Crystal record: MnRe3Ni8In4 (Pm-3m)

This crystal was derived from MnCu2In (Fm-3m) by replacing Cu by Ni, then replacing 75% of the Mn by Re in an ordered pattern.

VASP relaxed the cell in PBE, with PBE PAW potentials (Mn_pv, Ni, In_d, Re), a 500 eV cutoff, Gaussian smearing of 0.1 eV. A copy was also relaxed with the machine-learned potential SevenNet-l3i5.

Computing times, on virtual CPUs of a shared server
Method | k-points | One run
PBE (VASP) | 5×5×5 | 2.2 min on 8 CPUs
SevenNet-l3i5 | n/a | 1.3 s on 1 CPU
One run is the wall time to compute the 16-atom cell from scratch, at fixed geometry with those k-points, plus any analysis of its bands, orbitals and charges, which differs between methods.

A machine-learned potential finds that this structure, once disturbed, distorts and gains at least 8 meV per atom. The density of states is a broadened average over interpolated bands, and can be 20% or more from the value at the Fermi level itself. The formation energy's elemental references include antiferromagnetic fcc Mn. The spins were started parallel, and another order may lie lower.

The crystal is cubic, Pm-3m (No. 221), with a = 6.093 Å. Its sites are Re 3c (0, 1/2, 1/2); Mn 1a (0, 0, 0); Ni 8g (0.257, 0.257, 0.257); In 3d (0, 0, 1/2), 1b (1/2, 1/2, 1/2).

Property | PBE | SevenNet-l3i5
Formation energy (eV/atom) | 0.182 | 0.181
Spin moment per atom (μB) | 0.44 | n/a
Volume per atom (Å³) | 14.14 | 14.14
Bulk modulus (GPa) | n/a | 151
Density of states within 0.4 eV of E_F (states/eV per atom) | 1.01 | n/a

It has no band gap in PBE, and the states at the Fermi level are mainly Ni d and Re d.

At 0 K, SevenNet-l3i5 finds it unstable, with imaginary vibration at the zone centre (down to 58i cm⁻¹). In PBE it is unstable against its elements.